Relaxed structures: Zn6S3SeTe2

Biaxial strain was applied to Zn6S3SeTe2 in the (0001) plane. Positive strain is tensile. The atoms and the rest of the lattice relaxed, so that the only stress is the imposed one.

Zn6S3SeTe2 (P3m1), -1.6% biaxial strain in the (0001) plane, relaxed in PBEsol (VASP):
{"group": "P3m1", "cell": {"a": 3.923, "c": 19.86}, "sites": [["S", "1a", 0, 0, 0.716], ["S", "1c", "2/3", "1/3", 0.2095], ["S", "1c", "2/3", "1/3", 0.869], ["Se", "1a", 0, 0, 0.37], ["Te", "1a", 0, 0, 0.0422], ["Te", "1c", "2/3", "1/3", 0.5485], ["Zn", "1a", 0, 0, 0.174], ["Zn", "1a", 0, 0, 0.4916], ["Zn", "1a", 0, 0, 0.8334], ["Zn", "1c", "2/3", "1/3", 0.3264], ["Zn", "1c", "2/3", "1/3", 0.6804], ["Zn", "1c", "2/3", "1/3", 0.9849]]}

Zn6S3SeTe2 (P3m1), -0.8% biaxial strain in the (0001) plane, relaxed in PBEsol (VASP):
{"group": "P3m1", "cell": {"a": 3.954, "c": 19.763}, "sites": [["S", "1a", 0, 0, 0.7156], ["S", "1c", "2/3", "1/3", 0.2092], ["S", "1c", "2/3", "1/3", 0.8687], ["Se", "1a", 0, 0, 0.3697], ["Te", "1a", 0, 0, 0.0417], ["Te", "1c", "2/3", "1/3", 0.548], ["Zn", "1a", 0, 0, 0.1744], ["Zn", "1a", 0, 0, 0.4921], ["Zn", "1a", 0, 0, 0.8337], ["Zn", "1c", "2/3", "1/3", 0.3269], ["Zn", "1c", "2/3", "1/3", 0.6808], ["Zn", "1c", "2/3", "1/3", 0.9853]]}

Zn6S3SeTe2 (P3m1), +0.8% biaxial strain in the (0001) plane, relaxed in PBEsol (VASP):
{"group": "P3m1", "cell": {"a": 4.018, "c": 19.576}, "sites": [["S", "1a", 0, 0, 0.715], ["S", "1c", "2/3", "1/3", 0.2086], ["S", "1c", "2/3", "1/3", 0.868], ["Se", "1a", 0, 0, 0.369], ["Te", "1a", 0, 0, 0.0408], ["Te", "1c", "2/3", "1/3", 0.5472], ["Zn", "1a", 0, 0, 0.1749], ["Zn", "1a", 0, 0, 0.4931], ["Zn", "1a", 0, 0, 0.8342], ["Zn", "1c", "2/3", "1/3", 0.3276], ["Zn", "1c", "2/3", "1/3", 0.6815], ["Zn", "1c", "2/3", "1/3", 0.9862]]}

Zn6S3SeTe2 (P3m1), +1.6% biaxial strain in the (0001) plane, relaxed in PBEsol (VASP):
{"group": "P3m1", "cell": {"a": 4.05, "c": 19.485}, "sites": [["S", "1a", 0, 0, 0.7147], ["S", "1c", "2/3", "1/3", 0.2083], ["S", "1c", "2/3", "1/3", 0.8678], ["Se", "1a", 0, 0, 0.3686], ["Te", "1a", 0, 0, 0.0403], ["Te", "1c", "2/3", "1/3", 0.5468], ["Zn", "1a", 0, 0, 0.1752], ["Zn", "1a", 0, 0, 0.4935], ["Zn", "1a", 0, 0, 0.8345], ["Zn", "1c", "2/3", "1/3", 0.3278], ["Zn", "1c", "2/3", "1/3", 0.6818], ["Zn", "1c", "2/3", "1/3", 0.9866]]}

Zn6S3SeTe2 (P3m1), +1.6% biaxial strain in the (0001) plane, other dimensions held, relaxed in PBEsol (VASP):
{"group": "P3m1", "cell": {"a": 4.05, "c": 19.663}, "sites": [["S", "1a", 0, 0, 0.715], ["S", "1c", "2/3", "1/3", 0.2087], ["S", "1c", "2/3", "1/3", 0.8682], ["Se", "1a", 0, 0, 0.369], ["Te", "1a", 0, 0, 0.0405], ["Te", "1c", "2/3", "1/3", 0.5469], ["Zn", "1a", 0, 0, 0.1749], ["Zn", "1a", 0, 0, 0.4933], ["Zn", "1a", 0, 0, 0.8342], ["Zn", "1c", "2/3", "1/3", 0.3277], ["Zn", "1c", "2/3", "1/3", 0.6813], ["Zn", "1c", "2/3", "1/3", 0.9864]]}
